Relaxed structures: FePt2Ni

Shear strain was applied to FePt2Ni between [100] and [001]. The strain is the decrease of the right angle between them, in hundredths of a radian. Only the atoms relaxed in the strained cells.

FePt2Ni (P4/mmm), +0.75% shear strain between [100] and [001], spin-polarized, relaxed in PBE (GPAW):
{"group": "P2/m", "cell": {"a": 3.691, "b": 3.865, "c": 3.865, "beta": 90.43}, "sites": [["Fe", "1a", 0, 0, 0], ["Ni", "1f", 0, 0.5, 0.5], ["Pt", "1e", 0.5, 0.5, 0], ["Pt", "1g", 0.5, 0, 0.5]]}

FePt2Ni (P4/mmm), +1.5% shear strain between [100] and [001], spin-polarized, relaxed in PBE (GPAW):
{"group": "P2/m", "cell": {"a": 3.692, "b": 3.865, "c": 3.865, "beta": 90.86}, "sites": [["Fe", "1a", 0, 0, 0], ["Ni", "1f", 0, 0.5, 0.5], ["Pt", "1e", 0.5, 0.5, 0], ["Pt", "1g", 0.5, 0, 0.5]]}

FePt2Ni (P4/mmm), +2.25% shear strain between [100] and [001], spin-polarized, relaxed in PBE (GPAW):
{"group": "P2/m", "cell": {"a": 3.692, "b": 3.865, "c": 3.865, "beta": 91.29}, "sites": [["Fe", "1a", 0, 0, 0], ["Ni", "1f", 0, 0.5, 0.5], ["Pt", "1e", 0.5, 0.5, 0], ["Pt", "1g", 0.5, 0, 0.5]]}
